Monoclinic Zr3WCoRuSi3 from first principles

Zr3WCoRuSi3 was modelled from Zr3WRu2Si3 (Amm2; itself made from ZrRuSi by substitution) by replacing 50% of the Ru by Co in an ordered pattern.

How was it computed?
We optimised the atoms and lattice with plane-wave PBE in GPAW, keeping the symmetry. We then ran rSCAN (Quantum ESPRESSO) on the result. For comparison we relaxed it with the machine-learned potential MACE-MPA-0.

Computing times, on virtual CPUs of a shared server
Method | k-points | One run
PBE (GPAW) | 9×5×5 | 1.8 min on 8 CPUs
rSCAN (Quantum ESPRESSO) | 9×5×5 | not given
MACE-MPA-0 | n/a | under 1 s on 1 CPU
One run is the wall time to compute the 9-atom cell from scratch, at fixed geometry with those k-points, plus any analysis of its bands, orbitals and charges, which differs between methods.

The density of states is a broadened average over interpolated bands, and can be 20% or more from the value at the Fermi level itself. The properties listed below are for a state with no moment on Co.

Where are the atoms?
The crystal is monoclinic (Pm). Its primitive cell in JSON:
{"lattice_angstrom": [[3.6167, 0.0, 0.0], [0.0, 5.8006, 3.4785], [0.0, -5.746, 3.3856]], "species": ["Si", "Si", "Si", "Zr", "Zr", "Zr", "Co", "Ru", "W"], "fractional": [[0.5, 0.9915, 0.9741], [0.0, 0.3273, 0.672], [0.0, 0.6743, 0.3418], [0.5, 0.5856, 0.594], [0.5, 0.4187, 0.0114], [0.5, 0.0036, 0.4131], [0.0, 0.9996, 0.7516], [0.0, 0.7558, 0.9992], [0.0, 0.2434, 0.2428]]}

What is known of its stability?
At 0 K, MACE-MPA-0 finds it unstable, with imaginary vibration in a supercell of 72 atoms (down to 58i cm⁻¹).

What does the calculation predict?
Property | Method and value
Formation energy (eV/atom) | PBE gives −0.789, MACE-MPA-0 gives −0.784
Volume per atom (Å³) | PBE gives 15.92, MACE-MPA-0 gives 15.90
Bulk modulus (GPa) | MACE-MPA-0 gives 187
Density of states within 0.4 eV of E_F (states/eV per atom) | PBE gives 0.50, rSCAN gives 0.45

It has no band gap in PBE, and the states at the Fermi level are mainly Co d, Ru d and Zr d.